Relaxed structures: MgY2AlN

One point defect at a time was put into MgY2AlN: Mg-on-Al antisite; Mg-on-Y antisite. The perfect cell has 40 atoms. Its lattice was held, and the atoms relaxed.

A neutral Mg-on-Al antisite in MgY2AlN (P4/mmm), 40-atom cell, relaxed in r2SCAN:
{"group": "I4/mmm", "cell": {"a": 9.597, "c": 17.168}, "sites": [["Al", "2a", 0, 0, 0], ["Al", "4c", 0, 0.5, 0], ["Al", "4d", 0, 0.5, 0.25], ["Al", "4e", 0, 0, 0.252], ["Mg", "2b", 0, 0, 0.5], ["Mg", "8f", 0.25, 0.25, 0.25], ["Mg", "8h", 0.2475, 0.2475, 0.5], ["N", "16m", 0.2496, 0.2496, 0.1256], ["Y", "16n", 0, 0.2485, 0.1247], ["Y", "16n", 0, 0.2539, 0.3731]]}

A neutral Mg-on-Al antisite in MgY2AlN (P4/mmm), 40-atom cell, relaxed in PBEsol:
{"group": "I4/mmm", "cell": {"a": 9.514, "c": 17.084}, "sites": [["Al", "2a", 0, 0, 0], ["Al", "4c", 0, 0.5, 0], ["Al", "4d", 0, 0.5, 0.25], ["Al", "4e", 0, 0, 0.2521], ["Mg", "2b", 0, 0, 0.5], ["Mg", "8f", 0.25, 0.25, 0.25], ["Mg", "8h", 0.2478, 0.2478, 0.5], ["N", "16m", 0.2497, 0.2497, 0.1255], ["Y", "16n", 0, 0.2484, 0.1249], ["Y", "16n", 0, 0.2538, 0.373]]}

A neutral Mg-on-Y antisite in MgY2AlN (P4/mmm), 40-atom cell, relaxed in r2SCAN:
{"group": "Immm", "cell": {"a": 9.597, "b": 9.597, "c": 17.168}, "sites": [["Al", "8l", 0, 0.249, 0.1257], ["Al", "8l", 0, 0.2495, 0.3759], ["Mg", "2a", 0, 0, 0], ["Mg", "8m", 0.2387, 0, 0.1238], ["Mg", "8m", 0.2488, 0.5, 0.1245], ["N", "4e", 0.2484, 0, 0], ["N", "4f", 0.249, 0.5, 0], ["N", "8m", 0.2497, 0, 0.2498], ["Y", "2b", 0, 0.5, 0.5], ["Y", "2c", 0, 0, 0.5], ["Y", "2d", 0, 0.5, 0], ["Y", "4i", 0, 0, 0.2525], ["Y", "4j", 0, 0.5, 0.2526], ["Y", "8k", 0.25, 0.25, 0.25], ["Y", "8n", 0.2442, 0.2466, 0]]}

A neutral Mg-on-Y antisite in MgY2AlN (P4/mmm), 40-atom cell, relaxed in PBEsol:
{"group": "Immm", "cell": {"a": 9.514, "b": 9.514, "c": 17.084}, "sites": [["Al", "8l", 0, 0.2492, 0.1257], ["Al", "8l", 0, 0.2495, 0.3757], ["Mg", "2a", 0, 0, 0], ["Mg", "8m", 0.2401, 0, 0.124], ["Mg", "8m", 0.249, 0.5, 0.1247], ["N", "4e", 0.2494, 0, 0], ["N", "4f", 0.2492, 0.5, 0], ["N", "8m", 0.2499, 0, 0.2498], ["Y", "2b", 0, 0.5, 0.5], ["Y", "2c", 0, 0, 0.5], ["Y", "2d", 0, 0.5, 0], ["Y", "4i", 0, 0, 0.2522], ["Y", "4j", 0, 0.5, 0.2524], ["Y", "8k", 0.25, 0.25, 0.25], ["Y", "8n", 0.2447, 0.2469, 0]]}
